Relaxed structures: ZrW2S5Se

Hydrostatic pressure was applied to ZrW2S5Se. The atoms and the lattice relaxed at each pressure.

ZrW2S5Se (Cm), relaxed in LDA (GPAW):
{"group": "Cm", "cell": {"a": 13.139, "b": 3.266, "c": 8.268, "beta": 108.9}, "sites": [["S", "2a", 0.0401, 0, 0.3261], ["S", "2a", 0.154, 0.5, 0.0357], ["S", "2a", 0.1822, 0.5, 0.6453], ["S", "2a", 0.315, 0, 0.3436], ["S", "2a", 0.4541, 0.5, 0.6836], ["Se", "2a", 0.346, 0, 0.9632], ["W", "2a", 0.185, 0.5, 0.3588], ["W", "2a", 0.31, 0, 0.6267], ["Zr", "2a", 0.0136, 0, 0.0171]]}

ZrW2S5Se (Cm), relaxed in SCAN+rVV10 (VASP):
{"group": "Cm", "cell": {"a": 13.537, "b": 3.327, "c": 8.659, "beta": 110.56}, "sites": [["S", "2a", 0.0456, 0, 0.3155], ["S", "2a", 0.1495, 0.5, 0.048], ["S", "2a", 0.186, 0.5, 0.6429], ["S", "2a", 0.3129, 0, 0.3517], ["S", "2a", 0.4527, 0.5, 0.685], ["Se", "2a", 0.346, 0, 0.957], ["W", "2a", 0.1892, 0.5, 0.37], ["W", "2a", 0.3096, 0, 0.6255], ["Zr", "2a", 0.0083, 0, 0.0044]]}

ZrW2S5Se (Cm), at 1.5 GPa, relaxed in r2SCAN+rVV10 (our DFT code):
{"group": "Cm", "cell": {"a": 13.253, "b": 3.323, "c": 8.451, "beta": 109.01}, "sites": [["S", "2a", 0.0431, 0, 0.3201], ["S", "2a", 0.1506, 0.5, 0.043], ["S", "2a", 0.1841, 0.5, 0.6466], ["S", "2a", 0.3154, 0, 0.3474], ["S", "2a", 0.4554, 0.5, 0.6816], ["Se", "2a", 0.3446, 0, 0.9619], ["W", "2a", 0.1883, 0.5, 0.367], ["W", "2a", 0.3106, 0, 0.627], ["Zr", "2a", 0.0079, 0, 0.0055]]}

ZrW2S5Se (Cm), at 1.5 GPa, relaxed in rVV10 (our DFT code):
{"group": "Cm", "cell": {"a": 13.315, "b": 3.361, "c": 8.496, "beta": 108.42}, "sites": [["S", "2a", 0.0437, 0, 0.3181], ["S", "2a", 0.1837, 0.5, 0.6548], ["S", "2a", 0.3169, 0, 0.3522], ["S", "2a", 0.3491, 0, 0.9602], ["S", "2a", 0.4583, 0.5, 0.6789], ["Se", "2a", 0.1558, 0.5, 0.0355], ["W", "2a", 0.1891, 0.5, 0.3731], ["W", "2a", 0.3122, 0, 0.6343], ["Zr", "2a", 0.4912, 0.5, 0.9928]]}

ZrW2S5Se (Cm), at 1.5 GPa, relaxed in SCAN+rVV10 (VASP):
{"group": "Cm", "cell": {"a": 13.234, "b": 3.313, "c": 8.496, "beta": 109.31}, "sites": [["S", "2a", 0.0432, 0, 0.3189], ["S", "2a", 0.1516, 0.5, 0.0451], ["S", "2a", 0.1831, 0.5, 0.6446], ["S", "2a", 0.3162, 0, 0.349], ["S", "2a", 0.4549, 0.5, 0.6834], ["Se", "2a", 0.3439, 0, 0.9591], ["W", "2a", 0.1892, 0.5, 0.368], ["W", "2a", 0.3096, 0, 0.6255], ["Zr", "2a", 0.0085, 0, 0.0064]]}

ZrW2S5Se (Cm), at 3 GPa, relaxed in r2SCAN+rVV10 (our DFT code):
{"group": "Cm", "cell": {"a": 13.066, "b": 3.308, "c": 8.341, "beta": 108.26}, "sites": [["S", "2a", 0.043, 0, 0.32], ["S", "2a", 0.183, 0.5, 0.6546], ["S", "2a", 0.3176, 0, 0.3514], ["S", "2a", 0.3481, 0, 0.9592], ["S", "2a", 0.4587, 0.5, 0.678], ["Se", "2a", 0.1564, 0.5, 0.0362], ["W", "2a", 0.1892, 0.5, 0.3725], ["W", "2a", 0.312, 0, 0.6339], ["Zr", "2a", 0.492, 0.5, 0.9943]]}

ZrW2S5Se (Cm), at 3 GPa, relaxed in rVV10 (our DFT code):
{"group": "Cm", "cell": {"a": 13.14, "b": 3.346, "c": 8.392, "beta": 107.77}, "sites": [["S", "2a", 0.0422, 0, 0.3195], ["S", "2a", 0.1823, 0.5, 0.6566], ["S", "2a", 0.3186, 0, 0.3505], ["S", "2a", 0.3477, 0, 0.9623], ["S", "2a", 0.4601, 0.5, 0.6771], ["Se", "2a", 0.1565, 0.5, 0.0339], ["W", "2a", 0.189, 0.5, 0.3726], ["W", "2a", 0.3126, 0, 0.6353], ["Zr", "2a", 0.4909, 0.5, 0.9923]]}

ZrW2S5Se (Cm), at 3 GPa, relaxed in SCAN+rVV10 (VASP):
{"group": "Cm", "cell": {"a": 13.087, "b": 3.299, "c": 8.342, "beta": 108.32}, "sites": [["S", "2a", 0.0444, 0, 0.3193], ["S", "2a", 0.183, 0.5, 0.6551], ["S", "2a", 0.3178, 0, 0.3518], ["S", "2a", 0.3479, 0, 0.9597], ["S", "2a", 0.4577, 0.5, 0.6769], ["Se", "2a", 0.1565, 0.5, 0.0375], ["W", "2a", 0.1903, 0.5, 0.3742], ["W", "2a", 0.3112, 0, 0.6331], ["Zr", "2a", 0.4912, 0.5, 0.9924]]}

ZrW2S5Se (Cm), at 4.5 GPa, relaxed in r2SCAN+rVV10 (our DFT code):
{"group": "Cm", "cell": {"a": 12.913, "b": 3.296, "c": 8.253, "beta": 107.69}, "sites": [["S", "2a", 0.0417, 0, 0.3211], ["S", "2a", 0.1816, 0.5, 0.656], ["S", "2a", 0.3191, 0, 0.35], ["S", "2a", 0.3468, 0, 0.9609], ["S", "2a", 0.4603, 0.5, 0.6766], ["Se", "2a", 0.1571, 0.5, 0.0347], ["W", "2a", 0.1891, 0.5, 0.372], ["W", "2a", 0.3123, 0, 0.6346], ["Zr", "2a", 0.4918, 0.5, 0.994]]}

ZrW2S5Se (Cm), at 4.5 GPa, relaxed in rVV10 (our DFT code):
{"group": "Cm", "cell": {"a": 12.994, "b": 3.333, "c": 8.307, "beta": 107.27}, "sites": [["S", "2a", 0.0413, 0, 0.3202], ["S", "2a", 0.1811, 0.5, 0.658], ["S", "2a", 0.3204, 0, 0.3494], ["S", "2a", 0.3461, 0, 0.9643], ["S", "2a", 0.4619, 0.5, 0.6755], ["Se", "2a", 0.1568, 0.5, 0.033], ["W", "2a", 0.1892, 0.5, 0.3723], ["W", "2a", 0.3131, 0, 0.6364], ["Zr", "2a", 0.4901, 0.5, 0.9909]]}

ZrW2S5Se (Cm), at 4.5 GPa, relaxed in SCAN+rVV10 (VASP):
{"group": "Cm", "cell": {"a": 12.945, "b": 3.286, "c": 8.251, "beta": 107.73}, "sites": [["S", "2a", 0.0437, 0, 0.3208], ["S", "2a", 0.1825, 0.5, 0.6569], ["S", "2a", 0.3194, 0, 0.3498], ["S", "2a", 0.3458, 0, 0.9614], ["S", "2a", 0.4598, 0.5, 0.6757], ["Se", "2a", 0.1561, 0.5, 0.0362], ["W", "2a", 0.1905, 0.5, 0.3738], ["W", "2a", 0.3122, 0, 0.6338], ["Zr", "2a", 0.4899, 0.5, 0.9917]]}

ZrW2S5Se (Cm), at 6 GPa, relaxed in r2SCAN+rVV10 (our DFT code):
{"group": "Cm", "cell": {"a": 12.789, "b": 3.284, "c": 8.18, "beta": 107.25}, "sites": [["S", "2a", 0.0407, 0, 0.322], ["S", "2a", 0.1805, 0.5, 0.6571], ["S", "2a", 0.3204, 0, 0.3489], ["S", "2a", 0.3457, 0, 0.9625], ["S", "2a", 0.4616, 0.5, 0.6754], ["Se", "2a", 0.1577, 0.5, 0.0335], ["W", "2a", 0.189, 0.5, 0.3716], ["W", "2a", 0.3127, 0, 0.6354], ["Zr", "2a", 0.4916, 0.5, 0.9935]]}

ZrW2S5Se (Cm), at 6 GPa, relaxed in rVV10 (our DFT code):
{"group": "Cm", "cell": {"a": 12.878, "b": 3.32, "c": 8.236, "beta": 106.91}, "sites": [["S", "2a", 0.0404, 0, 0.3209], ["S", "2a", 0.1801, 0.5, 0.6591], ["S", "2a", 0.3217, 0, 0.3485], ["S", "2a", 0.345, 0, 0.9659], ["S", "2a", 0.4633, 0.5, 0.6742], ["Se", "2a", 0.1571, 0.5, 0.0321], ["W", "2a", 0.1892, 0.5, 0.3719], ["W", "2a", 0.3135, 0, 0.6373], ["Zr", "2a", 0.4897, 0.5, 0.9901]]}

ZrW2S5Se (Cm), at 6 GPa, relaxed in LDA (GPAW):
{"group": "Cm", "cell": {"a": 12.524, "b": 3.215, "c": 7.917, "beta": 106.61}, "sites": [["S", "2a", 0.0402, 0, 0.321], ["S", "2a", 0.1794, 0.5, 0.6616], ["S", "2a", 0.3246, 0, 0.3492], ["S", "2a", 0.3404, 0, 0.9731], ["S", "2a", 0.4671, 0.5, 0.6676], ["Se", "2a", 0.1563, 0.5, 0.0294], ["W", "2a", 0.1895, 0.5, 0.3707], ["W", "2a", 0.3172, 0, 0.6454], ["Zr", "2a", 0.4852, 0.5, 0.982]]}

ZrW2S5Se (Cm), at 6 GPa, relaxed in SCAN+rVV10 (VASP):
{"group": "Cm", "cell": {"a": 12.806, "b": 3.274, "c": 8.175, "beta": 107.27}, "sites": [["S", "2a", 0.0428, 0, 0.3219], ["S", "2a", 0.1815, 0.5, 0.658], ["S", "2a", 0.3213, 0, 0.3488], ["S", "2a", 0.344, 0, 0.9628], ["S", "2a", 0.4617, 0.5, 0.6747], ["Se", "2a", 0.1562, 0.5, 0.0348], ["W", "2a", 0.1907, 0.5, 0.3734], ["W", "2a", 0.3128, 0, 0.6347], ["Zr", "2a", 0.4891, 0.5, 0.9908]]}
